Trigonal Ga13CN from first principles

This crystal was built from B13C2 (R-3m) by replacing B by Ga, then replacing 50% of the C by N in an ordered pattern.

Our DFT code relaxed the cell in r2SCAN, with our DFT code's soft PAW datasets, plane waves to 500 eV, Gaussian smearing of 0.1 eV. A copy was also relaxed with PBEsol (our DFT code) and the machine-learned potential PET-OMat-S.

Computing times, on virtual CPUs of a shared AMD EPYC server
Method | k-points | One run
r2SCAN (our DFT code) | 6×6×6 | 2.4 min on 1 CPU
PBEsol (our DFT code) | 6×6×6 | 1.7 min on 1 CPU
r2SCAN+SOC (our DFT code) | 6×6×6 | 2 min on 4 CPUs
TASK (VASP) | 6×6×6 | not given
HSE06 (our DFT code) | 6×6×6 | 91 s on 16 CPUs
PET-OMat-S | n/a | under 1 s on 1 CPU
One run is the wall time to compute the 15-atom cell from scratch, at fixed geometry with those k-points, plus any analysis of its bands, orbitals and charges, which differs between methods.

The formation energy's elemental references include diamond-cubic C.

The crystal is trigonal (R3m). Its primitive cell in POSCAR format:
Ga13CN
1.0
3.7416 2.1602 5.9252
-3.7416 2.1602 5.9252
0 -4.3204 5.9252
Ga N C
13 1 1
Direct
0.0014 0.0014 0.0014
0.5066 0.1542 0.5066
0.4927 0.843 0.4927
0.5066 0.5066 0.1542
0.4927 0.4927 0.843
0.1542 0.5066 0.5066
0.843 0.4927 0.4927
0.2879 0.8485 0.2879
0.7141 0.1495 0.7141
0.2879 0.2879 0.8485
0.7141 0.7141 0.1495
0.8485 0.2879 0.2879
0.1495 0.7141 0.7141
0.106 0.106 0.106
0.8949 0.8949 0.8949

Formation energy (eV/atom): r2SCAN gives 0.076, PBEsol gives 0.125, PET-OMat-S gives 0.125
Volume per atom (Å³): r2SCAN gives 19.16, PBEsol gives 19.07, PET-OMat-S gives 20.28
Bulk modulus (GPa): r2SCAN gives 77, PBEsol gives 73, PET-OMat-S gives 59
Shear modulus (GPa): r2SCAN gives 45, PBEsol gives 36, PET-OMat-S gives 32

It has no band gap in r2SCAN. TASK in the program VASP disagrees on the band gap, giving 0.32 eV.

At 0 K, PBEsol finds no imaginary vibration at the zone centre. In r2SCAN it is unstable against its elements.